Relaxed structures: Cs2LiLaCl6

In Cs2LiLaCl6, a fraction x of the Cs atoms was replaced by K. Every composition used one cell of 20 atoms with 4 of these sites, and the atoms and the lattice relaxed.

Cs2LiLaCl6 (I4/mmm), relaxed in PBE (VASP):
{"group": "I4/mmm", "cell": {"a": 7.667, "c": 10.838}, "sites": [["Cl", "4e", 0, 0, 0.2565], ["Cl", "8h", 0.2436, 0.2436, 0.5], ["Cs", "4d", 0, 0.5, 0.25], ["La", "2a", 0, 0, 0], ["Li", "2b", 0, 0, 0.5]]}

CsKLiLaCl6 (I-4m2), relaxed in PBE (VASP):
{"group": "I-4m2", "cell": {"a": 7.598, "c": 10.743}, "sites": [["Cl", "4e", 0, 0, 0.2578], ["Cl", "8g", 0.2422, 0.2422, 0.5], ["Cs", "2c", 0, 0.5, 0.25], ["K", "2d", 0, 0.5, 0.75], ["La", "2a", 0, 0, 0], ["Li", "2b", 0, 0, 0.5]]}

K2LiLaCl6 (Fm-3m), relaxed in PBE (VASP):
{"group": "Fm-3m", "cell": {"a": 10.642}, "sites": [["Cl", "24e", 0, 0, 0.2591], ["K", "8c", 0.25, 0.25, 0.25], ["La", "4a", 0, 0, 0], ["Li", "4b", 0, 0, 0.5]]}
